Crystal record: InAlPBi (Pm)

InAlPBi was built from InAlPSb (Pm; itself made from AlP by substitution) by replacing Sb by Bi.

VASP relaxed the cell in LDA, with PBE PAW potentials (Al, P, In_d, Bi_d), a 450 eV cutoff, Gaussian smearing of 0.02 eV. A copy was also relaxed with the machine-learned potential PET-OMAD-S+D3(BJ).

Computing times, on virtual CPUs of a shared server
Method | k-points | One run
LDA (VASP) | 4×6×4 | 2.6 min on 1 CPU
MS2 (VASP) | 4×6×4 | 3 min on 4 CPUs
PET-OMAD-S+D3(BJ) | n/a | under 1 s on 1 CPU
One run is the wall time to compute the 8-atom cell from scratch, at fixed geometry with those k-points, plus any analysis of its bands, orbitals and charges, which differs between methods.

The formation energy's elemental references include orthorhombic P.

Property | Method and value
Formation energy (eV/atom) | LDA gives −0.070, PET-OMAD-S+D3(BJ) gives 0.010
Volume per atom (Å³) | LDA gives 27.60, PET-OMAD-S+D3(BJ) gives 27.23
Bulk modulus (GPa) | LDA gives 56, PET-OMAD-S+D3(BJ) gives 56
Highest TO phonon at Γ (cm⁻¹) | LDA gives 364, PET-OMAD-S+D3(BJ) gives 379

It has no band gap in LDA.

At 0 K, LDA finds no imaginary vibration at the zone centre.

The crystal is monoclinic (Pm). Its primitive cell in fractional coordinates:
a, b, c = 7.426, 4.258, 7.433 Å; α, β, γ = 90°, 110.02°, 90°
Al 0.9846 0 0.0188
Al 0.0192 0.5 0.483
P 0.112 0 0.3707
P 0.6408 0 0.8816
In 0.5114 0.5 0.9818
In 0.4837 0 0.5167
Bi 0.1086 0.5 0.8689
Bi 0.6396 0.5 0.3786